Relaxed structures: TiVGa5

Biaxial strain was applied to TiVGa5 in the (010) plane. Positive strain is tensile. Indices refer to the conventional cell of the ordered crystal (Pmc21). On the tetragonal axes of the simpler crystal in which Ti and V aren't told apart, (010) is of the type {100}. The atoms and the rest of the lattice relaxed, so that the only stress is the imposed one.

TiVGa5 (Pmc21), relaxed in PBE (VASP):
{"group": "Pmc2_1", "cell": {"a": 2.745, "b": 9.074, "c": 9.083}, "sites": [["Ga", "2a", 0, 0.0403, 0.5627], ["Ga", "2a", 0, 0.1832, 0.2914], ["Ga", "2a", 0, 0.2491, 0.9964], ["Ga", "2a", 0, 0.3075, 0.7079], ["Ga", "2a", 0, 0.4553, 0.44], ["Ti", "2b", 0.5, 0.4298, 0.1812], ["V", "2b", 0.5, 0.0703, 0.8203]]}

TiVGa5 (Pmc21), -1% biaxial strain in the (010) plane, relaxed in r2SCAN (VASP):
{"group": "Pmc2_1", "cell": {"a": 2.695, "b": 9.038, "c": 8.91}, "sites": [["Ga", "2a", 0, 0.0386, 0.5623], ["Ga", "2a", 0, 0.1834, 0.2927], ["Ga", "2a", 0, 0.2493, 0.9961], ["Ga", "2a", 0, 0.3066, 0.7059], ["Ga", "2a", 0, 0.4562, 0.4412], ["Ti", "2b", 0.5, 0.4297, 0.1825], ["V", "2b", 0.5, 0.0704, 0.8193]]}

TiVGa5 (Pmc21), -1% biaxial strain in the (010) plane, relaxed in PBE (VASP):
{"group": "Pmc2_1", "cell": {"a": 2.717, "b": 9.124, "c": 8.992}, "sites": [["Ga", "2a", 0, 0.0392, 0.5625], ["Ga", "2a", 0, 0.1834, 0.2929], ["Ga", "2a", 0, 0.2488, 0.9965], ["Ga", "2a", 0, 0.3072, 0.7063], ["Ga", "2a", 0, 0.4566, 0.4404], ["Ti", "2b", 0.5, 0.4294, 0.1818], ["V", "2b", 0.5, 0.0706, 0.8197]]}

TiVGa5 (Pmc21), +1% biaxial strain in the (010) plane, relaxed in r2SCAN (VASP):
{"group": "Pmc2_1", "cell": {"a": 2.749, "b": 8.946, "c": 9.09}, "sites": [["Ga", "2a", 0, 0.0403, 0.5632], ["Ga", "2a", 0, 0.1834, 0.2902], ["Ga", "2a", 0, 0.2496, 0.9958], ["Ga", "2a", 0, 0.3067, 0.7088], ["Ga", "2a", 0, 0.454, 0.44], ["Ti", "2b", 0.5, 0.4308, 0.1808], ["V", "2b", 0.5, 0.0694, 0.821]]}

TiVGa5 (Pmc21), +1% biaxial strain in the (010) plane, relaxed in PBE (VASP):
{"group": "Pmc2_1", "cell": {"a": 2.772, "b": 9.027, "c": 9.174}, "sites": [["Ga", "2a", 0, 0.0414, 0.563], ["Ga", "2a", 0, 0.183, 0.29], ["Ga", "2a", 0, 0.2492, 0.9963], ["Ga", "2a", 0, 0.3076, 0.7094], ["Ga", "2a", 0, 0.454, 0.4396], ["Ti", "2b", 0.5, 0.4302, 0.1804], ["V", "2b", 0.5, 0.0699, 0.8212]]}

TiVGa5 (Pmc21), +2% biaxial strain in the (010) plane, relaxed in r2SCAN (VASP):
{"group": "Pmc2_1", "cell": {"a": 2.776, "b": 8.903, "c": 9.18}, "sites": [["Ga", "2a", 0, 0.0413, 0.5635], ["Ga", "2a", 0, 0.1835, 0.2886], ["Ga", "2a", 0, 0.2496, 0.9959], ["Ga", "2a", 0, 0.3067, 0.7108], ["Ga", "2a", 0, 0.4533, 0.4394], ["Ti", "2b", 0.5, 0.4314, 0.1798], ["V", "2b", 0.5, 0.0688, 0.8221]]}

TiVGa5 (Pmc21), +2% biaxial strain in the (010) plane, relaxed in PBE (VASP):
{"group": "Pmc2_1", "cell": {"a": 2.8, "b": 8.982, "c": 9.265}, "sites": [["Ga", "2a", 0, 0.0424, 0.5632], ["Ga", "2a", 0, 0.1829, 0.2887], ["Ga", "2a", 0, 0.2494, 0.9962], ["Ga", "2a", 0, 0.3077, 0.7109], ["Ga", "2a", 0, 0.4529, 0.4393], ["Ti", "2b", 0.5, 0.4306, 0.1797], ["V", "2b", 0.5, 0.0696, 0.822]]}

TiVGa5 (Pmc21), +2% biaxial strain in the (010) plane, other dimensions held, relaxed in r2SCAN (VASP):
{"group": "Pmc2_1", "cell": {"a": 2.776, "b": 8.989, "c": 9.18}, "sites": [["Ga", "2a", 0, 0.0406, 0.5636], ["Ga", "2a", 0, 0.183, 0.2888], ["Ga", "2a", 0, 0.2493, 0.9959], ["Ga", "2a", 0, 0.3071, 0.7104], ["Ga", "2a", 0, 0.4543, 0.4394], ["Ti", "2b", 0.5, 0.4308, 0.1802], ["V", "2b", 0.5, 0.0693, 0.8216]]}

TiVGa5 (Pmc21), +2% biaxial strain in the (010) plane, other dimensions held, relaxed in PBE (VASP):
{"group": "Pmc2_1", "cell": {"a": 2.8, "b": 9.074, "c": 9.265}, "sites": [["Ga", "2a", 0, 0.0413, 0.5635], ["Ga", "2a", 0, 0.1826, 0.2893], ["Ga", "2a", 0, 0.249, 0.9963], ["Ga", "2a", 0, 0.308, 0.7104], ["Ga", "2a", 0, 0.4544, 0.4391], ["Ti", "2b", 0.5, 0.4301, 0.18], ["V", "2b", 0.5, 0.07, 0.8215]]}
